Relaxed structures: ScTaO4

A uniaxial stress strained ScTaO4 along [001]. Positive strain is tensile. Indices refer to the conventional cell of the ordered crystal (Pnc2). The atoms and the rest of the lattice relaxed, so that the only stress is the imposed one.

ScTaO4 (Pnc2), -1.6% uniaxial strain along [001], relaxed in PBEsol:
{"group": "Pnc2", "cell": {"a": 5.127, "b": 4.814, "c": 5.575}, "sites": [["O", "4c", 0.1864, 0.2116, 0.1411], ["O", "4c", 0.3394, 0.737, 0.8591], ["Sc", "2a", 0, 0, 0.4291], ["Ta", "2b", 0.5, 0, 0.0704]]}

ScTaO4 (Pnc2), -0.8% uniaxial strain along [001], relaxed in PBEsol:
{"group": "Pnc2", "cell": {"a": 5.126, "b": 4.792, "c": 5.62}, "sites": [["O", "4c", 0.1857, 0.2121, 0.1405], ["O", "4c", 0.3406, 0.737, 0.8602], ["Sc", "2a", 0, 0, 0.4272], ["Ta", "2b", 0.5, 0, 0.0715]]}

ScTaO4 (Pnc2), +0.8% uniaxial strain along [001], relaxed in PBEsol:
{"group": "Pnc2", "cell": {"a": 5.122, "b": 4.751, "c": 5.71}, "sites": [["O", "4c", 0.1845, 0.2131, 0.1395], ["O", "4c", 0.3426, 0.7372, 0.862], ["Sc", "2a", 0, 0, 0.4239], ["Ta", "2b", 0.5, 0, 0.0732]]}

ScTaO4 (Pnc2), +1.6% uniaxial strain along [001], relaxed in PBEsol:
{"group": "Pnc2", "cell": {"a": 5.119, "b": 4.731, "c": 5.756}, "sites": [["O", "4c", 0.184, 0.2137, 0.1391], ["O", "4c", 0.3434, 0.7373, 0.8628], ["Sc", "2a", 0, 0, 0.4224], ["Ta", "2b", 0.5, 0, 0.0737]]}

ScTaO4 (Pnc2), +1.6% uniaxial strain along [001], other dimensions held, relaxed in PBEsol:
{"group": "Pnc2", "cell": {"a": 5.125, "b": 4.771, "c": 5.756}, "sites": [["O", "4c", 0.1839, 0.2119, 0.1386], ["O", "4c", 0.3438, 0.737, 0.8635], ["Sc", "2a", 0, 0, 0.4228], ["Ta", "2b", 0.5, 0, 0.073]]}
